Relaxed structures: TaMoSe2Te2

In TaMoSe2Te2, one Te atom in 8 was replaced by Cl or Bi. All runs used one cell of 24 atoms, in which the atoms and the lattice relaxed.

Cl substituting for Te in TaMoSe2Te2 (P-6m2), 1 in 8, relaxed in rev-vdW-DF2 (VASP):
{"group": "P3m1", "cell": {"a": 6.927, "c": 13.26}, "sites": [["Cl", "1a", 0, 0, 0.3831], ["Mo", "1c", "2/3", "1/3", 0.4985], ["Mo", "3d", 0.1634, 0.3268, 0.4972], ["Se", "1c", "2/3", "1/3", 0.1227], ["Se", "1c", "2/3", "1/3", 0.8772], ["Se", "3d", 0.1655, 0.331, 0.1274], ["Se", "3d", 0.1659, 0.3318, 0.8732], ["Ta", "1a", 0, 0, 0], ["Ta", "3d", 0.01, 0.505, 0.0002], ["Te", "1a", 0, 0, 0.6414], ["Te", "3d", 0.0034, 0.5017, 0.6363], ["Te", "3d", 0.5004, 0.0008, 0.3582]]}

Bi substituting for Te in TaMoSe2Te2 (P-6m2), 1 in 8, relaxed in rev-vdW-DF2 (VASP):
{"group": "P3m1", "cell": {"a": 6.934, "c": 13.552}, "sites": [["Bi", "1a", 0, 0, 0.3425], ["Mo", "1c", "2/3", "1/3", 0.5014], ["Mo", "3d", 0.162, 0.3239, 0.5027], ["Se", "1c", "2/3", "1/3", 0.1245], ["Se", "1c", "2/3", "1/3", 0.8751], ["Se", "3d", 0.1669, 0.3338, 0.1228], ["Se", "3d", 0.167, 0.334, 0.8764], ["Ta", "1a", 0, 0, 0.9994], ["Ta", "3d", 0.5014, 0.0029, 0.9997], ["Te", "1a", 0, 0, 0.6416], ["Te", "3d", 0.0022, 0.5011, 0.6374], ["Te", "3d", 0.5004, 0.0009, 0.3661]]}
